Relaxed structures: ZrRh

In ZrRh, every Rh atom was replaced by Al, Co or Ni. Each began in the structure of ZrRh, and the atoms and the lattice relaxed within its symmetry.

ZrAl (Pm-3m), unstable to distortion according to a learned potential, relaxed in PBE (GPAW):
{"group": "Pm-3m", "cell": {"a": 3.385}, "sites": [["Al", "1b", 0.5, 0.5, 0.5], ["Zr", "1a", 0, 0, 0]]}

ZrAl (Pm-3m), unstable to distortion according to a learned potential, relaxed in PBEsol (VASP):
{"group": "Pm-3m", "cell": {"a": 3.355}, "sites": [["Al", "1b", 0.5, 0.5, 0.5], ["Zr", "1a", 0, 0, 0]]}

ZrCo (Pm-3m), spin-polarized, relaxed in PBE (GPAW):
{"group": "Pm-3m", "cell": {"a": 3.195}, "sites": [["Co", "1b", 0.5, 0.5, 0.5], ["Zr", "1a", 0, 0, 0]]}

ZrNi (Pm-3m), unstable to distortion according to a learned potential, relaxed in PBE (GPAW):
{"group": "Pm-3m", "cell": {"a": 3.207}, "sites": [["Ni", "1b", 0.5, 0.5, 0.5], ["Zr", "1a", 0, 0, 0]]}

ZrAl (Pm-3m), held on the lattice of ZrRh, relaxed in PBE (GPAW):
{"group": "Pm-3m", "cell": {"a": 3.295}, "sites": [["Al", "1b", 0.5, 0.5, 0.5], ["Zr", "1a", 0, 0, 0]]}

ZrAl (Pm-3m), held on the lattice of ZrRh, relaxed in PBEsol (VASP):
{"group": "Pm-3m", "cell": {"a": 3.254}, "sites": [["Al", "1b", 0.5, 0.5, 0.5], ["Zr", "1a", 0, 0, 0]]}
